Relaxed structures: Ca3GeN

In Ca3GeN, one Ge atom in 8 was replaced by Si or Pb. All runs used one cell of 40 atoms, in which the atoms and the lattice relaxed.

Ca3GeN (Pm-3m), relaxed in r2SCAN+rVV10:
{"group": "Pm-3m", "cell": {"a": 4.776}, "sites": [["Ca", "3c", 0, 0.5, 0.5], ["Ge", "1a", 0, 0, 0], ["N", "1b", 0.5, 0.5, 0.5]]}

Ca3GeN (Pm-3m), relaxed in HSE06:
{"group": "Pm-3m", "cell": {"a": 4.804}, "sites": [["Ca", "3c", 0, 0.5, 0.5], ["Ge", "1a", 0, 0, 0], ["N", "1b", 0.5, 0.5, 0.5]]}

Si substituting for Ge in Ca3GeN (Pm-3m), 1 in 8, relaxed in r2SCAN:
{"group": "Pm-3m", "cell": {"a": 9.582}, "sites": [["Ca", "12i", 0, 0.2494, 0.2494], ["Ca", "12j", 0.2498, 0.2498, 0.5], ["Ge", "1b", 0.5, 0.5, 0.5], ["Ge", "3c", 0, 0.5, 0.5], ["Ge", "3d", 0, 0, 0.5], ["N", "8g", 0.25, 0.25, 0.25], ["Si", "1a", 0, 0, 0]]}

Si substituting for Ge in Ca3GeN (Pm-3m), 1 in 8, relaxed in PBEsol:
{"group": "Pm-3m", "cell": {"a": 9.508}, "sites": [["Ca", "12i", 0, 0.2492, 0.2492], ["Ca", "12j", 0.2498, 0.2498, 0.5], ["Ge", "1b", 0.5, 0.5, 0.5], ["Ge", "3c", 0, 0.5, 0.5], ["Ge", "3d", 0, 0, 0.5], ["N", "8g", 0.2501, 0.2501, 0.2501], ["Si", "1a", 0, 0, 0]]}

Si substituting for Ge in Ca3GeN (Pm-3m), 1 in 8, relaxed in r2SCAN+rVV10:
{"group": "Pm-3m", "cell": {"a": 9.551}, "sites": [["Ca", "12i", 0, 0.2494, 0.2494], ["Ca", "12j", 0.2498, 0.2498, 0.5], ["Ge", "1b", 0.5, 0.5, 0.5], ["Ge", "3c", 0, 0.5, 0.5], ["Ge", "3d", 0, 0, 0.5], ["N", "8g", 0.2501, 0.2501, 0.2501], ["Si", "1a", 0, 0, 0]]}

Si substituting for Ge in Ca3GeN (Pm-3m), 1 in 8, relaxed in HSE06:
{"group": "Pm-3m", "cell": {"a": 9.605}, "sites": [["Ca", "12i", 0, 0.2489, 0.2489], ["Ca", "12j", 0.2497, 0.2497, 0.5], ["Ge", "1b", 0.5, 0.5, 0.5], ["Ge", "3c", 0, 0.5, 0.5], ["Ge", "3d", 0, 0, 0.5], ["N", "8g", 0.2501, 0.2501, 0.2501], ["Si", "1a", 0, 0, 0]]}

Pb substituting for Ge in Ca3GeN (Pm-3m), 1 in 8, relaxed in r2SCAN:
{"group": "Pm-3m", "cell": {"a": 9.61}, "sites": [["Ca", "12i", 0, 0.2547, 0.2547], ["Ca", "12j", 0.2513, 0.2513, 0.5], ["Ge", "1b", 0.5, 0.5, 0.5], ["Ge", "3c", 0, 0.5, 0.5], ["Ge", "3d", 0, 0, 0.5], ["N", "8g", 0.2502, 0.2502, 0.2502], ["Pb", "1a", 0, 0, 0]]}

Pb substituting for Ge in Ca3GeN (Pm-3m), 1 in 8, relaxed in PBEsol:
{"group": "Pm-3m", "cell": {"a": 9.536}, "sites": [["Ca", "12i", 0, 0.2546, 0.2546], ["Ca", "12j", 0.2513, 0.2513, 0.5], ["Ge", "1b", 0.5, 0.5, 0.5], ["Ge", "3c", 0, 0.5, 0.5], ["Ge", "3d", 0, 0, 0.5], ["N", "8g", 0.2501, 0.2501, 0.2501], ["Pb", "1a", 0, 0, 0]]}

Pb substituting for Ge in Ca3GeN (Pm-3m), 1 in 8, relaxed in r2SCAN+rVV10:
{"group": "Pm-3m", "cell": {"a": 9.578}, "sites": [["Ca", "12i", 0, 0.2546, 0.2546], ["Ca", "12j", 0.2513, 0.2513, 0.5], ["Ge", "1b", 0.5, 0.5, 0.5], ["Ge", "3c", 0, 0.5, 0.5], ["Ge", "3d", 0, 0, 0.5], ["N", "8g", 0.2501, 0.2501, 0.2501], ["Pb", "1a", 0, 0, 0]]}

Pb substituting for Ge in Ca3GeN (Pm-3m), 1 in 8, relaxed in HSE06:
{"group": "Pm-3m", "cell": {"a": 9.634}, "sites": [["Ca", "12i", 0, 0.2553, 0.2553], ["Ca", "12j", 0.2514, 0.2514, 0.5], ["Ge", "1b", 0.5, 0.5, 0.5], ["Ge", "3c", 0, 0.5, 0.5], ["Ge", "3d", 0, 0, 0.5], ["N", "8g", 0.2501, 0.2501, 0.2501], ["Pb", "1a", 0, 0, 0]]}
